Relaxed structures: Ti3Pt4Bi4

Biaxial strain was applied to Ti3Pt4Bi4 in the (100) plane. Positive strain is tensile. Indices refer to the conventional cell of the ordered crystal (I-42m). The atoms and the rest of the lattice relaxed, so that the only stress is the imposed one.

Ti3Pt4Bi4 (I-42m), relaxed in PBEsol (VASP):
{"group": "I-42m", "cell": {"a": 6.336, "c": 12.308}, "sites": [["Bi", "4c", 0, 0.5, 0], ["Bi", "4e", 0, 0, 0.2785], ["Pt", "8i", 0.2248, 0.2248, 0.8683], ["Ti", "2a", 0, 0, 0], ["Ti", "4d", 0, 0.5, 0.25]]}

Ti3Pt4Bi4 (I-42m), relaxed in r2SCAN (VASP):
{"group": "I-42m", "cell": {"a": 6.376, "c": 12.379}, "sites": [["Bi", "4c", 0, 0.5, 0], ["Bi", "4e", 0, 0, 0.2781], ["Pt", "8i", 0.2248, 0.2248, 0.868], ["Ti", "2a", 0, 0, 0], ["Ti", "4d", 0, 0.5, 0.25]]}

Ti3Pt4Bi4 (I-42m), -2% biaxial strain in the (100) plane, relaxed in HSE06 (VASP):
{"group": "I222", "cell": {"a": 6.203, "b": 6.489, "c": 12.103}, "sites": [["Bi", "2b", 0, 0.5, 0.5], ["Bi", "2d", 0, 0.5, 0], ["Bi", "4i", 0, 0, 0.2783], ["Pt", "8k", 0.225, 0.2275, 0.1316], ["Ti", "2a", 0, 0, 0], ["Ti", "4j", 0, 0.5, 0.2489]]}

Ti3Pt4Bi4 (I-42m), -2% biaxial strain in the (100) plane, relaxed in PBEsol (VASP):
{"group": "I222", "cell": {"a": 6.209, "b": 6.502, "c": 12.061}, "sites": [["Bi", "2b", 0, 0.5, 0.5], ["Bi", "2d", 0, 0.5, 0], ["Bi", "4i", 0, 0, 0.2802], ["Pt", "8k", 0.2235, 0.2262, 0.1319], ["Ti", "2a", 0, 0, 0], ["Ti", "4j", 0, 0.5, 0.2491]]}

Ti3Pt4Bi4 (I-42m), -2% biaxial strain in the (100) plane, relaxed in r2SCAN (VASP):
{"group": "I222", "cell": {"a": 6.249, "b": 6.538, "c": 12.131}, "sites": [["Bi", "2b", 0, 0.5, 0.5], ["Bi", "2d", 0, 0.5, 0], ["Bi", "4i", 0, 0, 0.2798], ["Pt", "8k", 0.2236, 0.2263, 0.1321], ["Ti", "2a", 0, 0, 0], ["Ti", "4j", 0, 0.5, 0.249]]}

Ti3Pt4Bi4 (I-42m), -1% biaxial strain in the (100) plane, relaxed in HSE06 (VASP):
{"group": "I222", "cell": {"a": 6.266, "b": 6.409, "c": 12.227}, "sites": [["Bi", "2b", 0, 0.5, 0.5], ["Bi", "2d", 0, 0.5, 0], ["Bi", "4i", 0, 0, 0.2775], ["Pt", "8k", 0.2255, 0.2269, 0.1316], ["Ti", "2a", 0, 0, 0], ["Ti", "4j", 0, 0.5, 0.2494]]}

Ti3Pt4Bi4 (I-42m), -1% biaxial strain in the (100) plane, relaxed in PBEsol (VASP):
{"group": "I222", "cell": {"a": 6.272, "b": 6.417, "c": 12.184}, "sites": [["Bi", "2b", 0, 0.5, 0.5], ["Bi", "2d", 0, 0.5, 0], ["Bi", "4i", 0, 0, 0.2793], ["Pt", "8k", 0.2242, 0.2255, 0.1318], ["Ti", "2a", 0, 0, 0], ["Ti", "4j", 0, 0.5, 0.2495]]}

Ti3Pt4Bi4 (I-42m), -1% biaxial strain in the (100) plane, relaxed in r2SCAN (VASP):
{"group": "I222", "cell": {"a": 6.312, "b": 6.456, "c": 12.255}, "sites": [["Bi", "2b", 0, 0.5, 0.5], ["Bi", "2d", 0, 0.5, 0], ["Bi", "4i", 0, 0, 0.2789], ["Pt", "8k", 0.2242, 0.2256, 0.1321], ["Ti", "2a", 0, 0, 0], ["Ti", "4j", 0, 0.5, 0.2495]]}

Ti3Pt4Bi4 (I-42m), +1% biaxial strain in the (100) plane, relaxed in HSE06 (VASP):
{"group": "I222", "cell": {"a": 6.254, "b": 6.393, "c": 12.474}, "sites": [["Bi", "2b", 0, 0.5, 0.5], ["Bi", "2d", 0, 0.5, 0], ["Bi", "4i", 0, 0, 0.2759], ["Pt", "8k", 0.2252, 0.2267, 0.8685], ["Ti", "2a", 0, 0, 0], ["Ti", "4j", 0, 0.5, 0.2495]]}

Ti3Pt4Bi4 (I-42m), +1% biaxial strain in the (100) plane, relaxed in PBEsol (VASP):
{"group": "I222", "cell": {"a": 6.257, "b": 6.399, "c": 12.43}, "sites": [["Bi", "2b", 0, 0.5, 0.5], ["Bi", "2d", 0, 0.5, 0], ["Bi", "4i", 0, 0, 0.2777], ["Pt", "8k", 0.224, 0.2254, 0.8683], ["Ti", "2a", 0, 0, 0], ["Ti", "4j", 0, 0.5, 0.2495]]}

Ti3Pt4Bi4 (I-42m), +1% biaxial strain in the (100) plane, relaxed in r2SCAN (VASP):
{"group": "I222", "cell": {"a": 6.299, "b": 6.44, "c": 12.503}, "sites": [["Bi", "2b", 0, 0.5, 0.5], ["Bi", "2d", 0, 0.5, 0], ["Bi", "4i", 0, 0, 0.2773], ["Pt", "8k", 0.224, 0.2255, 0.8681], ["Ti", "2a", 0, 0, 0], ["Ti", "4j", 0, 0.5, 0.2495]]}

Ti3Pt4Bi4 (I-42m), +2% biaxial strain in the (100) plane, relaxed in HSE06 (VASP):
{"group": "I222", "cell": {"a": 6.181, "b": 6.456, "c": 12.597}, "sites": [["Bi", "2b", 0, 0.5, 0.5], ["Bi", "2d", 0, 0.5, 0], ["Bi", "4i", 0, 0, 0.2752], ["Pt", "8k", 0.2243, 0.2273, 0.8686], ["Ti", "2a", 0, 0, 0], ["Ti", "4j", 0, 0.5, 0.2489]]}

Ti3Pt4Bi4 (I-42m), +2% biaxial strain in the (100) plane, relaxed in PBEsol (VASP):
{"group": "I222", "cell": {"a": 6.181, "b": 6.462, "c": 12.553}, "sites": [["Bi", "2b", 0, 0.5, 0.5], ["Bi", "2d", 0, 0.5, 0], ["Bi", "4i", 0, 0, 0.2769], ["Pt", "8k", 0.2231, 0.226, 0.8684], ["Ti", "2a", 0, 0, 0], ["Ti", "4j", 0, 0.5, 0.249]]}

Ti3Pt4Bi4 (I-42m), +2% biaxial strain in the (100) plane, relaxed in r2SCAN (VASP):
{"group": "I222", "cell": {"a": 6.225, "b": 6.504, "c": 12.627}, "sites": [["Bi", "2b", 0, 0.5, 0.5], ["Bi", "2d", 0, 0.5, 0], ["Bi", "4i", 0, 0, 0.2765], ["Pt", "8k", 0.223, 0.2261, 0.8681], ["Ti", "2a", 0, 0, 0], ["Ti", "4j", 0, 0.5, 0.2489]]}

Ti3Pt4Bi4 (I-42m), +2% biaxial strain in the (100) plane, other dimensions held, relaxed in HSE06 (VASP):
{"group": "I222", "cell": {"a": 6.329, "b": 6.456, "c": 12.597}, "sites": [["Bi", "2b", 0, 0.5, 0.5], ["Bi", "2d", 0, 0.5, 0], ["Bi", "4i", 0, 0, 0.2753], ["Pt", "8k", 0.2248, 0.2263, 0.8681], ["Ti", "2a", 0, 0, 0], ["Ti", "4j", 0, 0.5, 0.2495]]}

Ti3Pt4Bi4 (I-42m), +2% biaxial strain in the (100) plane, other dimensions held, relaxed in PBEsol (VASP):
{"group": "I222", "cell": {"a": 6.336, "b": 6.462, "c": 12.553}, "sites": [["Bi", "2b", 0, 0.5, 0.5], ["Bi", "2d", 0, 0.5, 0], ["Bi", "4i", 0, 0, 0.2769], ["Pt", "8k", 0.2236, 0.2249, 0.8679], ["Ti", "2a", 0, 0, 0], ["Ti", "4j", 0, 0.5, 0.2495]]}

Ti3Pt4Bi4 (I-42m), +2% biaxial strain in the (100) plane, other dimensions held, relaxed in r2SCAN (VASP):
{"group": "I222", "cell": {"a": 6.376, "b": 6.504, "c": 12.627}, "sites": [["Bi", "2b", 0, 0.5, 0.5], ["Bi", "2d", 0, 0.5, 0], ["Bi", "4i", 0, 0, 0.2766], ["Pt", "8k", 0.2235, 0.2249, 0.8676], ["Ti", "2a", 0, 0, 0], ["Ti", "4j", 0, 0.5, 0.2495]]}
